Crystal record: Ga8Al4AsPSb10 (Cm)

Ga8Al4AsPSb10 was built from Ga4Al2AsSb5 (P3m1; itself made from GaSb by substitution) by replacing 50% of the As by P in an ordered pattern.

Method
Structure relaxed by r2SCAN in our DFT code. Relaxed separately: PBEsol (our DFT code).

Computing times, on virtual CPUs of a shared Intel Xeon server
Method | k-points | One run
r2SCAN (our DFT code) | 7×7×7 | 5.7 min on 16 CPUs
r2SCAN (VASP) | 7×7×7 | not given
PBEsol (our DFT code) | 7×7×7 | 3.9 min on 16 CPUs
One run is the wall time to compute the 24-atom cell from scratch, at fixed geometry with those k-points, plus any analysis of its bands, orbitals and charges, which differs between methods.

The formation energy's elemental references include orthorhombic P. The density of states is a broadened average over interpolated bands, and can be 20% or more from the value at the Fermi level itself.

Structure
data_Ga8Al4AsPSb10
_symmetry_space_group_name_H-M 'Cm'
_symmetry_Int_Tables_number 8
_cell_length_a 42.623
_cell_length_b 4.288
_cell_length_c 7.421
_cell_angle_alpha 90
_cell_angle_beta 100
_cell_angle_gamma 90
loop_
_atom_site_label
_atom_site_fract_x
_atom_site_fract_y
_atom_site_fract_z
Al1 0.6634 0 0.3313
Al2 0.1637 0 0.8291
Al3 0.2491 0 0.2492
Al4 0.7497 0 0.7496
Ga1 0.0043 0 0.0119
Ga2 0.5044 0 0.4971
Ga3 0.0774 0 0.4102
Ga4 0.579 0 0.9127
Ga5 0.3348 0 0.6673
Ga6 0.8346 0 0.1688
Ga7 0.92 0 0.587
Ga8 0.4189 0 0.0852
P1 0.0208 0 0.3537
As1 0.5207 0 0.8546
Sb1 0.5999 0 0.2682
Sb2 0.1002 0 0.7651
Sb3 0.1855 0 0.1855
Sb4 0.6862 0 0.6861
Sb5 0.2716 0 0.6042
Sb6 0.7714 0 0.1054
Sb7 0.8567 0 0.5233
Sb8 0.3559 0 0.0227
Sb9 0.441 0 0.4392
Sb10 0.9409 0 0.9427

Properties
Formation energy (eV/atom): r2SCAN gives −0.254, PBEsol gives −0.131
Volume per atom (Å³): r2SCAN gives 27.83, PBEsol gives 27.55
Density of states within 0.4 eV of E_F (states/eV per atom): r2SCAN gives 0.05, PBEsol gives 0.06

It has no band gap in r2SCAN, and the states at the Fermi level are mainly Sb p.

Stability
At 0 K, the machine-learned potential PET-OMAD-S finds no imaginary vibration in a supercell of 48 atoms.